Relaxed structures: Ag3Al

In Ag3Al, one Al atom in 8 was replaced by Ga, Cd or Pb. All runs used one cell of 32 atoms, in which the atoms and the lattice relaxed.

Ag3Al (C2/m), relaxed in r2SCAN:
{"group": "C2/m", "cell": {"a": 5.732, "b": 5.731, "c": 8.59, "beta": 109.38}, "sites": [["Ag", "4e", 0.25, 0.25, 0], ["Ag", "4h", 0, 0.25, 0.5], ["Ag", "4i", 0.1242, 0, 0.2483], ["Al", "4i", 0.1265, 0.5, 0.2531]]}

Ag3Al (C2/m), relaxed in PBEsol:
{"group": "C2/m", "cell": {"a": 5.684, "b": 5.683, "c": 8.512, "beta": 109.46}, "sites": [["Ag", "4e", 0.25, 0.25, 0], ["Ag", "4h", 0, 0.2499, 0.5], ["Ag", "4i", 0.124, 0, 0.2481], ["Al", "4i", 0.1265, 0.5, 0.2535]]}

Ga substituting for Al in Ag3Al (C2/m), 1 in 8, relaxed in r2SCAN:
32
Lattice="0.0011 -8.129 0.0035 8.129 -0.0011 -0.0035 -2.0355 -2.0355 8.0744" pbc="T T T"
Ag 2.033 -8.129 0.006
Ag 6.098 -8.121 0.009
Ag 0.001 -6.097 0.006
Ag 4.065 -6.097 0.001
Ag 2.034 -4.065 0.001
Ag 6.096 -4.073 0.005
Ag 0.009 -2.032 0.009
Ag 4.057 -2.034 0.005
Ag 0.001 -8.129 2.01
Ag 4.064 -8.13 2.001
Al 2.034 -6.096 2.043
Al 6.095 -6.097 2.045
Ag 0 -4.066 2.001
Ag 4.063 -4.067 2.006
Al 2.033 -2.036 2.045
Al 6.093 -2.037 2.041
Ag 2.032 -8.13 4.037
Ag 6.096 -8.132 4.035
Ag 0 -6.098 4.037
Ag 4.064 -6.106 4.03
Ag 2.024 -4.066 4.03
Ag 6.102 -4.066 4.029
Ag -0.002 -2.034 4.035
Ag 4.064 -2.028 4.029
Al -0.002 -8.132 6.033
Al 4.063 -8.132 6.033
Al -0.002 -4.067 6.033
Ga 4.063 -4.067 6.028
Ag 2.022 -6.108 6.07
Ag 6.104 -6.11 6.069
Ag 2.02 -2.026 6.069
Ag 6.103 -2.027 6.068

Ga substituting for Al in Ag3Al (C2/m), 1 in 8, relaxed in PBEsol:
32
Lattice="-0.0001 -8.0422 0.0023 8.0422 0.0001 -0.0023 -2.0129 -2.0129 8.0291" pbc="T T T"
Ag 2.01 -8.042 0.004
Ag 6.032 -8.035 0.008
Ag 0 -6.032 0.004
Ag 4.02 -6.031 0
Ag 2.011 -4.022 0
Ag 6.031 -4.028 0.004
Ag 0.007 -2.01 0.008
Ag 4.014 -2.011 0.004
Ag 0 -8.042 1.996
Ag 4.02 -8.042 1.989
Al 2.012 -6.031 2.035
Al 6.03 -6.031 2.037
Ag 0 -4.022 1.989
Ag 4.02 -4.022 1.991
Al 2.011 -2.012 2.037
Al 6.03 -2.012 2.034
Ag 2.01 -8.043 4.015
Ag 6.03 -8.044 4.014
Ag -0.001 -6.032 4.015
Ag 4.021 -6.038 4.008
Ag 2.004 -4.022 4.008
Ag 6.035 -4.021 4.007
Ag -0.002 -2.012 4.014
Ag 4.021 -2.007 4.007
Al -0.003 -8.045 5.995
Al 4.019 -8.045 5.994
Ag 2.002 -6.04 6.038
Ag 6.037 -6.041 6.037
Al -0.003 -4.023 5.994
Ga 4.019 -4.023 5.993
Ag 2.001 -2.005 6.037
Ag 6.037 -2.006 6.036

Cd substituting for Al in Ag3Al (C2/m), 1 in 8, relaxed in r2SCAN:
32
Lattice="-0.0051 -8.1498 0.003 8.1498 0.0051 -0.003 -2.0417 -2.0417 8.1003" pbc="T T T"
Ag 2.033 -8.139 0.016
Ag 6.108 -8.108 0.018
Ag 0.005 -6.112 0.016
Ag 4.061 -6.104 0.02
Ag 2.041 -4.083 0.02
Ag 6.102 -4.108 0.023
Ag 0.037 -2.037 0.018
Ag 4.037 -2.042 0.023
Ag -0.006 -8.151 2.008
Ag 4.07 -8.148 1.999
Ag -0.003 -4.075 1.999
Ag 4.071 -4.074 2.043
Al 6.109 -2.036 2.009
Al 2.035 -6.11 2.059
Al 6.105 -6.107 2.061
Al 2.037 -2.04 2.061
Ag 2.024 -8.151 4.036
Ag 6.112 -8.15 4.032
Ag -0.006 -6.12 4.036
Ag 4.07 -6.145 4.032
Ag 2 -4.075 4.032
Ag 6.141 -4.068 4.026
Ag -0.006 -2.033 4.032
Ag 4.077 -2.003 4.026
Al -0.006 -8.151 6.048
Al 4.067 -8.15 6.047
Al -0.005 -4.078 6.047
Ag 1.995 -6.149 6.089
Ag 6.142 -6.147 6.091
Cd 4.07 -4.075 6.064
Ag 1.998 -2.003 6.091
Ag 6.145 -2 6.087

Cd substituting for Al in Ag3Al (C2/m), 1 in 8, relaxed in PBEsol:
32
Lattice="-0.0038 -8.0657 0.0019 8.0657 0.0038 -0.0019 -2.0193 -2.0193 8.0444" pbc="T T T"
Ag 2.013 -8.056 0.014
Ag 6.046 -8.03 0.016
Ag 0.005 -6.049 0.014
Ag 4.022 -6.043 0.018
Ag 6.042 -4.062 0.021
Ag 2.019 -4.04 0.018
Ag 0.032 -2.016 0.016
Ag 4 -2.02 0.021
Ag -0.004 -8.066 1.993
Ag 4.029 -8.064 1.986
Al 2.014 -6.047 2.047
Al 6.045 -6.045 2.045
Ag -0.002 -4.033 1.986
Ag 4.03 -4.032 2.02
Al 2.016 -2.017 2.045
Al 6.048 -2.014 2.009
Ag 2.006 -8.067 4.011
Ag 6.05 -8.066 4.007
Ag -0.005 -6.056 4.011
Ag 4.03 -6.078 4.004
Ag 1.984 -4.032 4.004
Ag 6.075 -4.028 3.999
Ag -0.004 -2.012 4.007
Ag 4.034 -1.986 3.999
Al -0.005 -8.067 6.004
Al 4.027 -8.066 6.003
Ag 1.979 -6.083 6.049
Al -0.004 -4.035 6.003
Cd 4.029 -4.033 6.018
Ag 6.08 -1.982 6.048
Ag 6.078 -6.081 6.052
Ag 1.981 -1.984 6.052

Pb substituting for Al in Ag3Al (C2/m), 1 in 8, relaxed in r2SCAN:
32
Lattice="0.0021 -8.2258 0.0055 8.2258 -0.0021 -0.0055 -2.0615 -2.0615 8.0712" pbc="T T T"
Ag 2.054 -8.21 0.016
Ag 0.018 -6.174 0.016
Ag 4.095 -6.168 0.026
Ag 2.06 -4.133 0.026
Ag 6.177 -8.142 0.061
Ag 6.162 -4.2 0.062
Ag 0.086 -2.051 0.061
Ag 4.028 -2.066 0.062
Ag 0.008 -8.22 2.02
Ag 4.108 -8.227 1.98
Al 2.049 -6.179 2.033
Ag 0.001 -4.12 1.98
Ag 4.108 -4.12 2.029
Al 6.174 -2.054 2.011
Al 6.174 -6.18 2.069
Al 2.048 -2.053 2.069
Ag 2.052 -8.225 4.027
Ag 6.175 -8.23 4.013
Ag 0.002 -6.176 4.027
Ag 4.11 -6.236 3.973
Ag 1.992 -4.118 3.973
Ag 6.23 -4.112 3.965
Ag -0.002 -2.052 4.013
Ag 4.116 -1.998 3.965
Al -0.003 -8.231 6.023
Al 4.112 -8.23 6.024
Al -0.002 -4.115 6.024
Pb 4.11 -4.118 6.049
Ag 1.988 -6.24 6.079
Ag 6.234 -6.24 6.068
Ag 1.988 -1.993 6.068
Ag 6.232 -1.996 6.054

Pb substituting for Al in Ag3Al (C2/m), 1 in 8, relaxed in PBEsol:
32
Lattice="0.0011 -8.121 0.0051 8.121 -0.0011 -0.0051 -2.0351 -2.0351 8.0462" pbc="T T T"
Ag 2.027 -8.106 0.015
Ag 0.016 -6.095 0.015
Ag 4.044 -6.09 0.021
Ag 2.032 -4.078 0.021
Ag 6.097 -8.045 0.059
Ag 6.085 -4.138 0.059
Ag 0.077 -2.025 0.059
Ag 3.984 -2.037 0.059
Ag 0.007 -8.115 2.013
Ag 4.054 -8.119 1.977
Al 2.023 -6.099 2.032
Ag 0.003 -4.068 1.977
Ag 4.053 -4.069 2.015
Al 6.095 -2.027 2.009
Al 6.095 -6.099 2.061
Al 2.023 -2.027 2.061
Ag 2.025 -8.121 4.016
Ag 6.095 -8.124 4.002
Ag 0.001 -6.097 4.016
Ag 4.057 -6.149 3.966
Ag 1.974 -4.065 3.966
Ag 6.143 -4.06 3.955
Ag -0.002 -2.027 4.002
Ag 4.062 -1.979 3.955
Al -0.004 -8.126 6
Al 4.059 -8.126 6.003
Al -0.004 -4.063 6.003
Pb 4.059 -4.063 6.029
Ag 6.15 -1.972 6.037
Ag 1.965 -6.157 6.06
Ag 6.151 -6.157 6.05
Ag 1.965 -1.971 6.05
